Relaxed structures: Pd3ZnO6

In Pd3ZnO6, every Zn atom was replaced by Mg or Hg. Each began in the structure of Pd3ZnO6, and the atoms and the lattice relaxed within its symmetry.

Pd3ZnO6 (Cmmm), relaxed in r2SCAN:
{"group": "Cmmm", "cell": {"a": 7.118, "b": 9.904, "c": 3.112}, "sites": [["O", "4j", 0, 0.15, 0.5], ["O", "8p", 0.2085, 0.3731, 0], ["Pd", "2b", 0, 0.5, 0], ["Pd", "4f", 0.25, 0.25, 0.5], ["Zn", "2a", 0, 0, 0]]}

Pd3ZnO6 (Cmmm), relaxed in r2SCAN+rVV10:
{"group": "Cmmm", "cell": {"a": 7.095, "b": 9.882, "c": 3.1}, "sites": [["O", "4j", 0, 0.1501, 0.5], ["O", "8p", 0.2091, 0.3734, 0], ["Pd", "2b", 0, 0.5, 0], ["Pd", "4f", 0.25, 0.25, 0.5], ["Zn", "2a", 0, 0, 0]]}

Pd3MgO6 (Cmmm), relaxed in PBEsol:
{"group": "Cmmm", "cell": {"a": 7.055, "b": 9.833, "c": 3.13}, "sites": [["Mg", "2a", 0, 0, 0], ["O", "4j", 0, 0.1498, 0.5], ["O", "8p", 0.2111, 0.3736, 0], ["Pd", "2b", 0, 0.5, 0], ["Pd", "4f", 0.25, 0.25, 0.5]]}

Pd3MgO6 (Cmmm), relaxed in r2SCAN+rVV10:
{"group": "Cmmm", "cell": {"a": 7.069, "b": 9.855, "c": 3.119}, "sites": [["Mg", "2a", 0, 0, 0], ["O", "4j", 0, 0.1497, 0.5], ["O", "8p", 0.211, 0.3737, 0], ["Pd", "2b", 0, 0.5, 0], ["Pd", "4f", 0.25, 0.25, 0.5]]}

Pd3HgO6 (Cmmm), relaxed in PBEsol:
{"group": "Cmmm", "cell": {"a": 7.236, "b": 10.272, "c": 3.109}, "sites": [["Hg", "2a", 0, 0, 0], ["O", "4j", 0, 0.1701, 0.5], ["O", "8p", 0.2027, 0.3714, 0], ["Pd", "2b", 0, 0.5, 0], ["Pd", "4f", 0.25, 0.25, 0.5]]}

Pd3HgO6 (Cmmm), relaxed in r2SCAN+rVV10:
{"group": "Cmmm", "cell": {"a": 7.257, "b": 10.308, "c": 3.09}, "sites": [["Hg", "2a", 0, 0, 0], ["O", "4j", 0, 0.1711, 0.5], ["O", "8p", 0.2028, 0.3714, 0], ["Pd", "2b", 0, 0.5, 0], ["Pd", "4f", 0.25, 0.25, 0.5]]}

Pd3HgO6 (Cmmm), held on the lattice of Pd3ZnO6, relaxed in r2SCAN:
{"group": "Cmmm", "cell": {"a": 7.117, "b": 9.905, "c": 3.112}, "sites": [["Hg", "2a", 0, 0, 0], ["O", "4j", 0, 0.1699, 0.5], ["O", "8p", 0.2049, 0.3711, 0], ["Pd", "2b", 0, 0.5, 0], ["Pd", "4f", 0.25, 0.25, 0.5]]}

Pd3HgO6 (Cmmm), held on the lattice of Pd3ZnO6, relaxed in PBEsol:
{"group": "Cmmm", "cell": {"a": 7.079, "b": 9.857, "c": 3.111}, "sites": [["Hg", "2a", 0, 0, 0], ["O", "4j", 0, 0.169, 0.5], ["O", "8p", 0.2053, 0.3714, 0], ["Pd", "2b", 0, 0.5, 0], ["Pd", "4f", 0.25, 0.25, 0.5]]}

Pd3HgO6 (Cmmm), held on the lattice of Pd3ZnO6, relaxed in r2SCAN+rVV10:
{"group": "Cmmm", "cell": {"a": 7.095, "b": 9.882, "c": 3.1}, "sites": [["Hg", "2a", 0, 0, 0], ["O", "4j", 0, 0.17, 0.5], ["O", "8p", 0.2053, 0.3714, 0], ["Pd", "2b", 0, 0.5, 0], ["Pd", "4f", 0.25, 0.25, 0.5]]}
